Relaxed structures from a DFT study of Sb on Y's site in Y2O3 (Ia-3)

They can include metastable forms and reference structures, such as a clean host or a free molecule. Learned potentials proposed many of the starting structures, and made any amorphous part.

A periodic cell (O48SbY31, charge +2), relaxed in r2SCAN:
80
Lattice="0 0 -10.6087 0 10.6087 0 10.6087 0 0" pbc="T T T"
Y 7.947 2.289 -10.591
Y 2.66 3.002 -10.566
O 9.27 9.331 -9.782
O 3.836 1.386 -9.572
O 6.818 3.919 -9.575
O 1.49 6.734 -9.571
O 9.777 1.339 -9.334
O 1.275 9.78 -9.273
O 1.04 3.838 -9.225
O 6.35 6.817 -9.248
O 4.193 9.117 -9.238
O 6.733 1.04 -9.12
O 3.921 4.259 -9.114
O 9.236 6.416 -9.119
Y 5.321 2.661 -8.298
Y 0.02 7.948 -8.321
Y 7.616 5.324 -7.957
Y 8.317 10.587 -7.951
Y 3.001 0.045 -7.949
Y 2.313 5.324 -7.948
Y 0.045 2.661 -7.61
Y 5.283 7.954 -7.619
O 1.386 1.04 -6.772
O 9.245 4.257 -6.822
O 3.916 6.358 -6.788
O 6.687 9.571 -6.824
O 4.257 1.497 -6.689
O 6.356 3.822 -6.695
O 1.037 6.821 -6.69
O 9.566 9.117 -6.736
O 9.116 1.372 -6.42
O 1.496 3.922 -6.352
O 6.785 6.69 -6.361
O 3.789 9.245 -6.353
Y 5.303 -0.001 -5.307
Y 10.607 0 -5.307
Y 2.663 2.314 -5.287
Y 7.953 2.992 -5.328
Y 5.303 5.304 -5.307
Y 10.607 5.304 -5.308
Y 2.654 7.617 -5.285
Y 7.944 8.294 -5.326
O 6.816 1.362 -4.261
O 3.821 3.918 -4.253
O 9.113 6.687 -4.261
O 1.49 9.236 -4.195
O 1.04 1.491 -3.877
O 9.57 3.787 -3.923
O 4.251 6.786 -3.919
O 6.348 9.111 -3.925
O 3.919 1.037 -3.789
O 6.691 4.25 -3.826
O 1.36 6.35 -3.793
O 9.22 9.568 -3.841
Y 5.323 2.654 -2.995
Y 10.564 7.948 -3.002
Y 2.29 0.019 -2.663
Y 2.99 5.286 -2.656
Y 8.293 5.285 -2.666
Y 7.605 10.563 -2.664
Y 10.586 2.66 -2.293
Y 5.284 7.946 -2.316
O 1.371 4.191 -1.496
O 6.686 6.349 -1.5
O 3.873 9.569 -1.493
O 6.414 1.492 -1.376
O 4.256 3.79 -1.366
O 9.566 6.77 -1.389
O 9.331 0.828 -1.342
O 0.83 9.272 -1.277
O 9.116 3.874 -1.043
O 3.788 6.689 -1.039
O 6.77 9.222 -1.043
O 1.336 1.276 -0.831
Y 5.304 0 -0.003
Sb 10.605 0.001 -0.001
Y -0.001 5.304 -0.004
Y 5.302 5.304 -0.003
Y 7.946 7.607 -0.048
Y 2.66 8.318 -0.022

A periodic cell (O48SbY31), relaxed in r2SCAN:
80
Lattice="0 0 -10.6087 0 10.6087 0 10.6087 0 0" pbc="T T T"
Y 2.655 2.993 -10.607
O 3.821 1.375 -9.57
O 6.799 3.923 -9.575
O 1.496 6.685 -9.566
O 9.054 9.188 -9.497
O 9.611 1.454 -9.273
O 1.046 3.808 -9.237
O 6.344 6.785 -9.239
O 4.266 9.121 -9.229
O 6.703 1.052 -9.121
O 3.927 4.255 -9.123
O 9.235 6.33 -9.121
O 1.361 9.575 -9.127
Y 5.311 2.65 -8.308
Y 10.598 7.951 -8.301
Y 3.002 0.004 -7.963
Y 2.308 5.301 -7.964
Y 7.614 5.3 -7.963
Y 8.291 10.596 -7.945
Y 0.017 2.648 -7.615
Y 5.308 7.952 -7.62
O 1.383 1.04 -6.799
O 9.234 4.25 -6.809
O 3.93 6.342 -6.809
O 6.684 9.561 -6.8
O 4.264 1.488 -6.691
O 6.351 3.807 -6.69
O 1.042 6.789 -6.693
O 9.573 9.111 -6.67
O 9.122 1.38 -6.366
O 1.494 3.916 -6.358
O 6.801 6.679 -6.354
O 3.814 9.226 -6.36
Y 2.655 2.298 -5.305
Y 7.959 2.992 -5.311
Y 0 5.298 -5.317
Y 5.307 5.301 -5.311
Y 2.654 7.605 -5.318
Y 7.962 8.294 -5.306
Y 0.003 10.605 -5.304
Y 5.302 10.601 -5.31
O 6.794 1.372 -4.274
O 3.813 3.922 -4.268
O 9.115 6.672 -4.273
O 1.497 9.227 -4.291
O 1.05 1.486 -3.923
O 9.568 3.81 -3.936
O 4.263 6.796 -3.934
O 6.35 9.109 -3.935
O 3.929 1.035 -3.821
O 6.684 4.255 -3.818
O 1.383 6.332 -3.832
O 9.234 9.561 -3.81
Y 5.302 2.646 -3.005
Y 0.01 7.943 -3.011
Y 2.998 5.303 -2.659
Y 8.303 5.301 -2.659
Y 2.313 10.581 -2.655
Y 7.61 10.604 -2.668
Y 0.003 2.658 -2.323
Y 5.31 7.953 -2.316
O 9.194 1.11 -1.551
O 1.386 4.254 -1.495
O 6.681 6.34 -1.503
O 3.956 9.571 -1.498
O 6.342 1.494 -1.382
O 4.258 3.805 -1.385
O 9.566 6.797 -1.386
O 1.146 9.026 -1.444
O 6.811 9.226 -1.051
O 1.478 1.357 -1.033
O 9.119 3.938 -1.045
O 3.82 6.678 -1.049
Y 7.95 2.313 -0.026
Y 0.004 5.307 -0.008
Y 5.305 5.297 -0.01
Y 7.952 7.597 -0.006
Y 2.663 8.29 -0.008
Y 5.315 10.6 -0.003
Sb 10.576 10.603 -0.008

A periodic cell (O48SbY31, charge -2), relaxed in r2SCAN:
80
Lattice="0 0 -10.6087 0 10.6087 0 10.6087 0 0" pbc="T T T"
Y 0.007 5.278 -10.601
Y 5.314 5.322 -10.604
Y 2.667 8.289 -10.542
O 6.776 3.941 -9.572
O 1.506 6.616 -9.575
O 3.792 1.381 -9.55
O 8.994 9.166 -9.396
O 1.069 3.783 -9.227
O 6.358 6.797 -9.236
O 4.328 9.123 -9.222
O 6.623 1.034 -9.114
O 9.303 1.729 -9.084
O 3.948 4.274 -9.108
O 9.229 6.317 -9.142
O 1.53 9.301 -8.889
Y 5.297 2.646 -8.302
Y 0.005 7.937 -8.255
Y 8.298 0.071 -7.95
Y 2.317 5.287 -7.965
Y 7.622 5.3 -7.977
Y 2.991 10.582 -7.956
Y 10.589 2.655 -7.628
Y 5.333 7.963 -7.617
O 1.39 1.061 -6.827
O 9.235 4.285 -6.777
O 3.939 6.346 -6.805
O 6.693 9.577 -6.788
O 4.282 1.501 -6.673
O 6.356 3.805 -6.681
O 1.048 6.768 -6.67
O 9.571 9.119 -6.674
O 6.809 6.674 -6.356
O 9.134 1.388 -6.288
O 1.51 3.938 -6.337
O 3.843 9.225 -6.326
Y 5.331 0.006 -5.306
Y 2.655 2.307 -5.324
Y 7.973 2.994 -5.287
Y 0.015 5.304 -5.289
Y 5.311 5.301 -5.31
Y 2.643 7.612 -5.311
Y 7.97 8.312 -5.326
Y 0.019 10.607 -5.33
O 6.806 1.374 -4.261
O 3.816 3.929 -4.265
O 9.107 6.686 -4.265
O 1.478 9.218 -4.292
O 1.045 1.498 -3.995
O 9.586 3.823 -3.928
O 4.263 6.798 -3.936
O 6.354 9.097 -3.926
O 9.217 9.587 -3.902
O 3.95 1.038 -3.843
O 6.684 4.254 -3.812
O 1.383 6.349 -3.814
Y 5.31 2.634 -2.998
Y 10.545 7.995 -2.977
Y 2.362 10.606 -2.674
Y 3.003 5.323 -2.647
Y 8.322 5.285 -2.65
Y 7.643 10.538 -2.615
Y 0.079 2.66 -2.322
Y 5.294 7.959 -2.3
O 9.175 1.214 -1.628
O 1.398 4.32 -1.485
O 6.694 6.344 -1.514
O 3.945 9.561 -1.495
O 6.326 1.468 -1.391
O 4.294 3.834 -1.385
O 9.597 6.708 -1.402
O 1.219 8.991 -1.441
O 1.733 1.523 -1.311
O 9.125 3.936 -1.049
O 3.831 6.683 -1.034
O 6.716 9.207 -1.023
Sb 10.138 10.129 -0.481
Y 8.005 7.635 -0.073
Y 5.288 0.008 -0.004
Y 7.945 2.355 -0.004
Y 2.663 2.983 -0.028

A periodic cell (O48SbY31, charge -1, atomic moments summing to 0.6 μB), relaxed in r2SCAN:
80
Lattice="0 0 -10.6087 0 10.6087 0 10.6087 0 0" pbc="T T T"
Y 0.007 5.293 -10.607
Y 2.678 8.278 -10.573
O 3.794 1.369 -9.567
O 6.781 3.934 -9.566
O 1.508 6.631 -9.571
O 9.046 9.19 -9.434
O 9.4 1.591 -9.173
O 1.052 3.785 -9.241
O 6.357 6.794 -9.237
O 4.302 9.115 -9.228
O 6.64 1.039 -9.111
O 3.931 4.254 -9.123
O 9.23 6.327 -9.129
O 1.445 9.391 -9.02
Y 5.292 2.642 -8.304
Y 0.005 7.935 -8.267
Y 2.314 5.283 -7.968
Y 7.617 5.297 -7.967
Y 2.976 10.584 -7.974
Y 8.287 0.038 -7.941
Y 10.593 2.637 -7.642
Y 5.321 7.957 -7.615
O 1.378 1.044 -6.825
O 9.233 4.264 -6.796
O 3.937 6.34 -6.807
O 6.683 9.564 -6.787
O 4.263 1.488 -6.689
O 6.35 3.803 -6.683
O 1.052 6.773 -6.676
O 9.569 9.11 -6.662
O 1.497 3.922 -6.356
O 6.808 6.676 -6.353
O 9.124 1.382 -6.316
O 3.823 9.224 -6.347
Y 5.314 0 -5.314
Y 2.651 2.306 -5.327
Y 7.966 2.995 -5.299
Y 0.009 5.297 -5.306
Y 5.31 5.301 -5.309
Y 2.652 7.608 -5.314
Y 7.966 8.306 -5.307
Y 0.012 10.607 -5.317
O 6.803 1.373 -4.262
O 3.813 3.928 -4.27
O 9.122 6.686 -4.266
O 1.491 9.221 -4.283
O 1.048 1.499 -3.979
O 9.572 3.824 -3.937
O 4.267 6.799 -3.935
O 6.354 9.113 -3.925
O 3.943 1.044 -3.838
O 6.685 4.258 -3.812
O 1.382 6.348 -3.817
O 9.232 9.577 -3.837
Y 5.306 2.643 -3.002
Y 10.595 7.971 -2.992
Y 3.004 5.311 -2.653
Y 8.314 5.303 -2.653
Y 2.353 10.606 -2.676
Y 7.628 10.587 -2.64
Y 0.046 2.67 -2.332
Y 5.312 7.957 -2.305
O 9.198 1.177 -1.575
O 1.391 4.294 -1.495
O 6.695 6.345 -1.498
O 3.957 9.56 -1.5
O 6.336 1.481 -1.389
O 4.273 3.814 -1.386
O 9.585 6.774 -1.387
O 1.185 9.037 -1.421
O 1.599 1.436 -1.22
O 9.119 3.948 -1.051
O 3.833 6.673 -1.047
O 6.782 9.223 -1.034
Sb 10.391 10.383 -0.229
Y 5.302 0.002 -0.003
Y 7.944 2.344 -0.004
Y 2.645 2.968 -0.027
Y 5.306 5.305 -0.001
Y 7.979 7.619 -0.024

A periodic cell (O48SbY31, charge +1, atomic moments summing to 0.9 μB), relaxed in r2SCAN:
80
Lattice="0 0 -10.6087 0 10.6087 0 10.6087 0 0" pbc="T T T"
Y 2.66 2.996 -10.589
O 3.83 1.379 -9.574
O 6.812 3.918 -9.578
O 1.495 6.707 -9.573
O 9.171 9.266 -9.649
O 9.684 1.404 -9.3
O 1.045 3.822 -9.232
O 6.35 6.8 -9.246
O 4.232 9.114 -9.238
O 1.32 9.671 -9.203
O 6.717 1.039 -9.123
O 3.926 4.255 -9.12
O 9.236 6.37 -9.124
Y 5.319 2.652 -8.308
Y 0.009 7.947 -8.319
Y 3.005 0.021 -7.96
Y 2.311 5.311 -7.959
Y 7.616 5.308 -7.963
Y 8.312 10.592 -7.956
Y 0.031 2.651 -7.615
Y 5.296 7.95 -7.622
O 1.388 1.036 -6.789
O 9.241 4.253 -6.817
O 3.924 6.346 -6.799
O 6.688 9.564 -6.817
O 4.264 1.49 -6.693
O 6.355 3.81 -6.695
O 1.041 6.804 -6.694
O 9.571 9.11 -6.711
O 9.122 1.372 -6.389
O 1.499 3.917 -6.357
O 6.794 6.682 -6.36
O 3.804 9.232 -6.357
Y 2.661 2.303 -5.3
Y 7.959 2.988 -5.323
Y 0.003 5.298 -5.314
Y 5.307 5.298 -5.312
Y 2.655 7.608 -5.302
Y 7.954 8.292 -5.32
Y 0.003 10.604 -5.31
Y 5.306 10.603 -5.312
O 6.809 1.364 -4.27
O 3.819 3.916 -4.264
O 9.115 6.676 -4.271
O 1.494 9.228 -4.243
O 1.047 1.487 -3.903
O 9.573 3.793 -3.931
O 4.259 6.786 -3.929
O 6.349 9.106 -3.934
O 3.926 1.032 -3.806
O 6.691 4.25 -3.825
O 1.373 6.341 -3.811
O 9.229 9.561 -3.83
Y 5.316 2.647 -3.003
Y 10.589 7.943 -3.01
Y 2.3 -0.001 -2.663
Y 2.998 5.289 -2.66
Y 8.302 5.289 -2.666
Y 7.609 10.579 -2.666
Y 10.601 2.653 -2.306
Y 5.298 7.945 -2.318
O 1.381 4.222 -1.499
O 6.686 6.34 -1.505
O 3.909 9.565 -1.5
O 9.274 0.961 -1.445
O 6.378 1.488 -1.383
O 4.261 3.794 -1.378
O 9.568 6.779 -1.391
O 0.976 9.16 -1.348
O 6.787 9.22 -1.05
O 9.119 3.899 -1.046
O 3.804 6.68 -1.046
O 1.416 1.312 -0.939
Y 7.954 2.292 -0.002
Y 0.004 5.301 -0.009
Y 5.307 5.297 -0.008
Y 7.952 7.6 -0.032
Y 2.662 8.304 -0.019
Y 5.309 10.602 -0.006
Sb 10.604 10.6 -0.01

A periodic cell (O48SbY31, charge +2), relaxed in r2SCAN:
80
Lattice="0 0 -10.6087 0 10.6087 0 10.6087 0 0" pbc="T T T"
Y 7.968 7.63 -10.605
O 6.787 3.934 -9.562
O 1.492 6.732 -9.555
O 9.188 9.246 -9.562
O 3.595 1.283 -9.404
O 9.561 1.503 -9.233
O 1.028 3.84 -9.238
O 6.306 6.843 -9.237
O 6.66 1.054 -9.122
O 3.92 4.235 -9.122
O 9.221 6.372 -9.096
O 4.203 9.306 -9.096
O 1.547 9.692 -8.975
Y 5.314 2.673 -8.31
Y 0.007 7.95 -8.279
Sb 3.023 0 -7.96
Y 8.309 0 -7.958
Y 2.304 5.305 -7.959
Y 7.613 5.305 -7.959
Y 0.006 2.66 -7.638
Y 5.313 7.933 -7.609
O 1.547 0.917 -6.944
O 4.203 1.302 -6.822
O 9.22 4.239 -6.821
O 3.919 6.372 -6.793
O 6.659 9.552 -6.797
O 6.306 3.766 -6.682
O 1.029 6.771 -6.679
O 9.561 9.106 -6.684
O 3.595 9.326 -6.516
O 9.187 1.364 -6.354
O 1.493 3.878 -6.364
O 6.787 6.674 -6.356
Y 2.669 2.293 -5.31
Y 7.969 2.98 -5.313
Y 5.301 5.306 -5.296
Y 10.598 5.283 -5.304
Y 2.607 7.594 -5.303
Y 7.966 8.282 -5.304
Y 0.016 10.559 -5.308
Y 5.336 10.586 -5.282
O 6.788 1.353 -4.293
O 3.805 3.91 -4.278
O 9.125 6.679 -4.258
O 1.505 9.218 -4.234
O 1.061 1.495 -3.99
O 9.556 3.8 -3.936
O 4.249 6.813 -3.935
O 6.344 9.11 -3.929
O 3.938 1.032 -3.848
O 6.682 4.251 -3.822
O 1.377 6.338 -3.822
O 9.249 9.57 -3.822
Y 5.305 2.658 -3.004
Y 0.003 7.946 -2.976
Y 2.321 0 -2.655
Y 7.631 0 -2.655
Y 2.995 5.305 -2.654
Y 8.294 5.304 -2.654
Y 0.001 2.663 -2.332
Y 5.305 7.951 -2.306
O 9.248 1.038 -1.485
O 1.376 4.27 -1.489
O 6.682 6.359 -1.488
O 3.938 9.577 -1.464
O 6.343 1.498 -1.381
O 4.249 3.796 -1.375
O 9.555 6.81 -1.372
O 1.061 9.114 -1.319
O 1.505 1.393 -1.075
O 9.125 3.929 -1.048
O 3.806 6.7 -1.03
O 6.788 9.257 -1.018
Y 5.334 0.023 -0.027
Y 0.017 0.05 0
Y 7.965 2.326 -0.005
Y 2.607 3.017 -0.005
Y 5.301 5.302 -0.012
Y 10.598 5.327 -0.006
Y 2.67 8.316 0

A periodic cell (O48SbY31), relaxed in r2SCAN:
80
Lattice="0 0 -10.6087 0 10.6087 0 10.6087 0 0" pbc="T T T"
O 3.838 1.405 -9.624
O 6.797 3.928 -9.57
O 1.489 6.682 -9.567
O 9.116 9.229 -9.566
O 4.284 9.082 -9.256
O 9.566 1.494 -9.235
O 1.037 3.815 -9.234
O 6.35 6.795 -9.23
O 6.686 1.042 -9.119
O 3.922 4.267 -9.121
O 9.229 6.347 -9.118
O 1.371 9.556 -9.124
Y 5.307 2.654 -8.312
Y 10.601 7.946 -8.298
Y 2.305 5.305 -7.958
Y 7.609 5.305 -7.959
Sb 2.981 10.607 -7.96
Y 8.303 10.607 -7.958
Y 10.601 2.661 -7.617
Y 5.307 7.954 -7.607
O 1.369 1.049 -6.79
O 9.229 4.263 -6.801
O 3.921 6.345 -6.796
O 6.683 9.565 -6.8
O 4.288 1.532 -6.659
O 6.351 3.818 -6.689
O 1.036 6.792 -6.682
O 9.565 9.113 -6.681
O 9.115 1.378 -6.35
O 1.49 3.925 -6.351
O 6.796 6.682 -6.348
O 3.825 9.213 -6.308
Y 5.309 0.006 -5.304
Y 2.652 2.312 -5.3
Y 7.952 2.997 -5.308
Y 5.301 5.302 -5.308
Y 10.605 5.301 -5.304
Y 2.643 7.602 -5.299
Y 7.954 8.3 -5.304
Y 10.601 10.604 -5.296
O 6.801 1.38 -4.26
O 3.808 3.927 -4.261
O 9.112 6.681 -4.261
O 1.487 9.228 -4.26
O 1.041 1.492 -3.925
O 9.56 3.811 -3.929
O 4.257 6.792 -3.926
O 6.35 9.116 -3.929
O 3.925 1.045 -3.81
O 6.68 4.261 -3.814
O 1.372 6.346 -3.809
O 9.229 9.564 -3.812
Y 5.304 2.652 -2.997
Y 10.604 7.956 -2.997
Y 2.306 0.001 -2.654
Y 7.61 0.001 -2.655
Y 2.996 5.304 -2.655
Y 8.297 5.304 -2.653
Y 10.605 2.654 -2.312
Y 5.304 7.957 -2.313
O 9.228 1.046 -1.496
O 1.373 4.264 -1.499
O 6.679 6.348 -1.496
O 3.925 9.562 -1.499
O 6.353 1.492 -1.383
O 4.26 3.818 -1.385
O 9.562 6.797 -1.379
O 1.042 9.116 -1.382
O 6.802 9.228 -1.052
O 1.485 1.382 -1.045
O 9.112 3.927 -1.046
O 3.808 6.681 -1.049
Y 10.601 0.005 -0.011
Y 7.954 2.309 -0.003
Y 2.647 3.008 -0.011
Y 5.303 5.307 -0.003
Y 10.604 5.305 -0.003
Y 7.954 7.613 -0.003
Y 2.652 8.294 -0.01
Y 5.309 10.607 -0.005

A periodic cell (O48SbY31, charge +1, atomic moments summing to 0.9 μB), relaxed in r2SCAN:
80
Lattice="0 0 -10.6087 0 10.6087 0 10.6087 0 0" pbc="T T T"
Y 7.961 7.623 -10.604
O 6.792 3.929 -9.568
O 1.492 6.709 -9.563
O 9.155 9.239 -9.565
O 3.727 1.334 -9.51
O 9.564 1.5 -9.231
O 1.034 3.824 -9.237
O 6.329 6.817 -9.232
O 4.236 9.181 -9.183
O 6.673 1.048 -9.12
O 3.92 4.249 -9.119
O 9.226 6.359 -9.105
O 1.459 9.635 -9.045
Y 5.309 2.662 -8.308
Y 0.003 7.95 -8.292
Sb 3.01 -0.001 -7.959
Y 8.303 0 -7.958
Y 2.304 5.305 -7.959
Y 7.609 5.304 -7.959
Y 0.003 2.659 -7.626
Y 5.308 7.946 -7.61
O 1.458 0.973 -6.87
O 9.226 4.251 -6.812
O 3.92 6.36 -6.797
O 6.671 9.559 -6.799
O 4.237 1.431 -6.734
O 6.33 3.792 -6.686
O 1.034 6.785 -6.681
O 9.564 9.109 -6.686
O 9.155 1.37 -6.352
O 1.492 3.901 -6.356
O 6.791 6.679 -6.351
O 3.721 9.278 -6.412
Y 2.661 2.303 -5.303
Y 7.962 2.987 -5.313
Y 5.3 5.303 -5.306
Y 10.602 5.292 -5.307
Y 2.628 7.598 -5.299
Y 7.96 8.294 -5.307
Y 0.005 10.58 -5.303
Y 5.317 10.601 -5.297
O 6.794 1.367 -4.278
O 3.807 3.919 -4.269
O 9.118 6.681 -4.261
O 1.495 9.222 -4.25
O 1.048 1.493 -3.959
O 9.558 3.805 -3.933
O 4.257 6.803 -3.93
O 6.345 9.113 -3.93
O 3.929 1.036 -3.827
O 6.681 4.256 -3.819
O 1.375 6.341 -3.817
O 9.237 9.567 -3.816
Y 5.302 2.651 -3.002
Y 0 7.95 -2.986
Y 2.311 0 -2.655
Y 7.616 0.001 -2.655
Y 2.994 5.306 -2.654
Y 8.296 5.304 -2.654
Y -0.001 2.658 -2.322
Y 5.302 7.96 -2.308
O 9.237 1.041 -1.492
O 1.375 4.267 -1.494
O 6.68 6.354 -1.491
O 3.929 9.573 -1.482
O 6.344 1.496 -1.38
O 4.257 3.807 -1.38
O 9.557 6.803 -1.375
O 1.048 9.116 -1.349
O 1.496 1.387 -1.059
O 9.118 3.927 -1.046
O 3.808 6.691 -1.039
O 6.795 9.241 -1.033
Y 0.005 0.03 -0.005
Y 5.318 0.009 -0.012
Y 7.959 2.314 -0.003
Y 2.63 3.012 -0.009
Y 5.3 5.305 -0.003
Y 10.603 5.317 -0.003
Y 2.661 8.306 -0.007

A periodic cell (O48SbY31, charge -1, atomic moments summing to 0.6 μB), relaxed in r2SCAN:
80
Lattice="0 0 -10.6087 0 10.6087 0 10.6087 0 0" pbc="T T T"
Y 2.679 8.269 -10.597
O 3.803 1.373 -9.586
O 6.779 3.938 -9.573
O 1.504 6.633 -9.58
O 9.053 9.193 -9.419
O 1.039 3.795 -9.252
O 9.423 1.552 -9.221
O 6.353 6.8 -9.243
O 4.301 9.124 -9.235
O 6.647 1.049 -9.119
O 3.922 4.256 -9.137
O 9.228 6.326 -9.135
O 1.44 9.39 -9.031
Y 5.291 2.647 -8.316
Y 10.6 7.934 -8.278
Y 2.309 5.287 -7.977
Y 7.614 5.3 -7.975
Y 2.978 10.596 -7.986
Y 8.271 0.018 -7.946
Y 10.604 2.633 -7.652
Y 5.315 7.962 -7.621
O 1.374 1.042 -6.827
O 9.233 4.262 -6.812
O 3.933 6.343 -6.818
O 6.679 9.563 -6.789
O 4.262 1.489 -6.7
O 6.346 3.808 -6.693
O 1.05 6.773 -6.687
O 9.566 9.109 -6.654
O 1.489 3.917 -6.369
O 6.807 6.68 -6.357
O 3.82 9.229 -6.356
O 9.12 1.385 -6.343
Y 0.004 0.001 -5.319
Y 5.309 0.001 -5.315
Y 2.649 2.305 -5.333
Y 7.964 3.002 -5.313
Y 0.004 5.304 -5.318
Y 5.308 5.306 -5.318
Y 2.651 7.609 -5.325
Y 7.967 8.305 -5.301
O 6.803 1.381 -4.274
O 3.809 3.932 -4.28
O 9.124 6.689 -4.271
O 1.492 9.227 -4.308
O 1.046 1.502 -3.984
O 9.564 3.832 -3.95
O 4.269 6.805 -3.943
O 6.359 9.123 -3.93
O 3.939 1.047 -3.844
O 6.682 4.267 -3.821
O 1.383 6.347 -3.828
O 9.239 9.578 -3.819
Y 5.301 2.649 -3.015
Y 0.012 7.977 -2.985
Y 3.004 5.314 -2.662
Y 8.307 5.32 -2.66
Y 2.343 10.585 -2.685
Y 7.639 0.007 -2.644
Y 0.026 2.679 -2.356
Y 5.322 7.966 -2.316
O 9.19 1.209 -1.582
O 1.388 4.288 -1.505
O 6.695 6.356 -1.5
O 3.976 9.57 -1.511
O 6.327 1.494 -1.397
O 4.266 3.813 -1.394
O 9.578 6.803 -1.388
O 1.226 9.013 -1.447
O 1.564 1.417 -1.213
O 9.109 3.969 -1.057
O 3.839 6.675 -1.059
O 6.811 9.236 -1.045
Y 5.31 0.002 -0.011
Y 7.933 2.348 -0.033
Y 2.638 2.971 -0.026
Y 0.003 5.304 -0.014
Y 5.308 5.307 -0.013
Y 7.983 7.637 -0.009
Sb 10.563 10.595 -0.039

A periodic cell (O96SbY63, charge +2), relaxed in r2SCAN:
160
Lattice="-10.6087 -10.6087 0 -10.6087 0 -10.6087 0 -10.6087 -10.6087" pbc="T T T"
O -11.946 -11.886 -20.384
O -14.859 -14.404 -19.85
O -17.3 -16.958 -19.724
Y -13.603 -15.902 -18.564
Y -12.907 -10.627 -18.551
Y -15.922 -13.264 -18.223
Y -10.562 -7.949 -18.212
O -17.297 -14.865 -17.401
O -14.525 -11.649 -17.423
O -9.225 -9.572 -17.396
O -16.958 -19.725 -17.3
O -14.865 -17.401 -17.297
O -11.66 -12.104 -17.347
O -19.725 -17.301 -16.958
O -14.426 -14.532 -16.962
O -12.109 -9.233 -17.032
Y -13.264 -18.223 -15.922
Y -15.914 -15.914 -15.914
Y -18.565 -13.603 -15.902
Y -13.266 -12.926 -15.916
Y -10.606 -10.611 -15.906
Y -7.948 -8.302 -15.896
O -14.403 -19.851 -14.858
O -17.401 -17.297 -14.865
O -12.109 -14.543 -14.872
O -9.126 -11.987 -14.876
O -14.413 -9.235 -14.876
O -11.648 -17.424 -14.524
O -16.962 -14.426 -14.532
O -14.873 -12.109 -14.542
O -9.573 -9.121 -14.539
O -11.651 -6.803 -14.541
O -14.532 -16.963 -14.426
O -19.85 -14.859 -14.403
O -9.235 -14.877 -14.413
O -11.991 -11.655 -14.442
O -6.676 -9.566 -14.414
Y -15.902 -18.565 -13.603
Y -10.612 -13.263 -13.605
Y -18.223 -15.922 -13.263
Y -12.926 -15.916 -13.266
Y -3.004 -10.655 -13.268
Y -13.605 -10.612 -13.263
Y -8.305 -10.61 -13.258
Y -12.915 -5.32 -13.269
Y -10.627 -18.552 -12.907
Y -15.916 -13.267 -12.926
Y -5.32 -13.269 -12.915
Y -10.607 -7.959 -12.912
O -9.233 -17.033 -12.109
O -14.543 -14.873 -12.109
O -17.348 -11.66 -12.104
O -6.678 -11.644 -12.096
O -11.989 -9.567 -12.105
O -9.23 -6.341 -12.09
O -11.654 -14.442 -11.991
O -9.567 -12.105 -11.989
O -14.876 -9.127 -11.986
O -4.184 -9.108 -11.984
O -6.34 -6.804 -11.982
O -11.645 -3.821 -11.992
O -11.885 -20.385 -11.945
O -20.385 -11.946 -11.884
O -12.104 -17.348 -11.659
O -6.803 -14.541 -11.65
O -14.442 -11.992 -11.654
O -17.424 -14.525 -11.648
O -3.821 -11.992 -11.644
O -9.112 -9.229 -11.65
O -12.096 -6.678 -11.644
Y -13.268 -3.004 -10.654
Y -7.948 -18.213 -10.562
Y -10.611 -15.907 -10.606
Y -13.263 -13.605 -10.611
Y -18.551 -12.907 -10.627
Y -7.959 -12.913 -10.607
Y -15.907 -10.607 -10.611
Y -10.608 -10.609 -10.608
Y -5.31 -10.611 -10.606
Y -13.258 -8.305 -10.61
Y -2.665 -8.31 -10.589
Y -7.954 -7.612 -10.605
Y -10.606 -5.31 -10.61
Y -5.304 -5.304 -10.608
Sb -10.608 0 -10.606
O -9.121 -14.539 -9.573
O -12.105 -11.989 -9.567
O -17.396 -9.225 -9.572
O -6.775 -9.226 -9.562
O -14.414 -6.676 -9.566
O -3.793 -6.693 -9.569
O -9.113 -3.869 -9.557
O -0.832 -9.271 -9.33
O -9.331 -0.833 -9.269
O -9.572 -17.396 -9.225
O -14.877 -14.414 -9.235
O -17.032 -12.109 -9.232
O -6.341 -12.091 -9.23
O -11.65 -9.112 -9.228
O -9.563 -6.775 -9.226
O -11.987 -14.876 -9.126
O -9.228 -11.65 -9.112
O -14.539 -9.573 -9.12
O -3.869 -9.558 -9.113
O -6.674 -6.345 -9.108
O -11.984 -4.185 -9.108
Y -10.61 -13.258 -8.304
Y -5.301 -7.951 -8.291
Y -15.897 -7.948 -8.301
Y -10.59 -2.666 -8.309
Y -12.912 -10.607 -7.959
Y -7.612 -10.605 -7.954
Y -8.291 -5.302 -7.95
Y -2.994 -5.295 -7.953
Y -8.302 -15.897 -7.948
Y -18.212 -10.562 -7.948
Y -10.605 -7.954 -7.612
Y -5.315 -2.652 -7.613
O -14.541 -11.651 -6.802
O -9.226 -9.563 -6.775
O -1.366 -6.358 -6.813
O -11.982 -6.341 -6.804
O -6.685 -4.255 -6.79
O -9.566 -14.414 -6.675
O -11.644 -12.097 -6.678
O -6.344 -9.108 -6.674
O -4.255 -6.791 -6.685
O -9.569 -3.794 -6.692
O -3.816 -3.92 -6.351
O -6.813 -1.367 -6.358
O -6.804 -11.982 -6.34
O -12.091 -9.23 -6.341
O -9.108 -6.675 -6.344
Y -13.269 -12.916 -5.32
Y -10.61 -10.606 -5.31
Y -5.304 -10.609 -5.304
Y -7.951 -8.291 -5.301
Y -2.652 -7.614 -5.314
Y -10.608 -5.304 -5.304
Y -5.303 -5.303 -5.303
Y 0 -5.304 -5.304
Y -7.953 -2.994 -5.294
Y -5.304 0 -5.304
O -6.791 -6.685 -4.254
O -1.492 -3.916 -4.258
O -9.108 -11.985 -4.184
O -9.557 -9.113 -3.869
O -6.351 -3.816 -3.92
O -4.259 -1.492 -3.916
O -11.992 -11.645 -3.82
O -6.693 -9.569 -3.793
O -3.92 -6.352 -3.816
Y -10.655 -13.268 -3.004
Y -5.294 -7.954 -2.994
Y -8.31 -10.59 -2.665
Y -7.614 -5.315 -2.652
O -3.916 -4.259 -1.492
O -6.358 -6.814 -1.366
O -9.271 -9.332 -0.831
Y -5.304 -5.304 0
